Relaxed structures: AlN

Films of AlN with (110) faces were cut to different thicknesses. Each has the bulk's composition, and bare surfaces. The in-plane lattice was held at the bulk's, and all atoms relaxed.

The (110) surface of AlN (F-43m), 4.6 Å film, relaxed in PBEsol (GPAW):
6
Lattice="4.3877 0 0 0 3.1025 0 0 0 16.0954" pbc="T T F"
N 1.168 0 6.491
Al 2.059 1.551 6.66
Al 0.057 0 8.048
N 3.361 1.551 8.048
Al 2.059 1.551 9.436
N 1.168 0 9.605

The (110) surface of AlN (F-43m), 6.2 Å film, relaxed in PBEsol (GPAW):
8
Lattice="4.3877 0 0 0 3.1025 0 0 0 17.6431" pbc="T T F"
N 1.167 0 6.499
Al 2.044 1.551 6.703
Al 0.031 0 7.982
N 3.339 1.551 8.044
N 1.146 0 9.599
Al 2.225 1.551 9.661
Al 4.238 0 10.94
N 3.361 1.551 11.144

The (110) surface of AlN (F-43m), 7.7 Å film, relaxed in PBEsol (GPAW):
10
Lattice="4.3877 0 0 0 3.1025 0 0 0 19.1908" pbc="T T F"
N 1.157 0 6.496
Al 2.036 1.551 6.687
Al 0.031 0 8
N 3.335 1.551 8.034
N 1.115 0 9.595
Al 2.219 1.551 9.595
Al 0.031 0 11.191
N 3.335 1.551 11.157
Al 2.036 1.551 12.504
N 1.157 0 12.695

The (110) surface of AlN (F-43m), 9.3 Å film, relaxed in PBEsol (GPAW):
12
Lattice="4.3877 0 0 0 3.1025 0 0 0 20.7385" pbc="T T F"
N 1.153 0 6.495
Al 2.032 1.551 6.688
Al 0.023 0 7.992
N 3.33 1.551 8.034
N 1.118 0 9.587
Al 2.218 1.551 9.609
Al 0.024 0 11.13
N 3.311 1.551 11.151
N 1.136 0 12.705
Al 2.217 1.551 12.747
Al 4.225 0 14.051
N 3.346 1.551 14.244
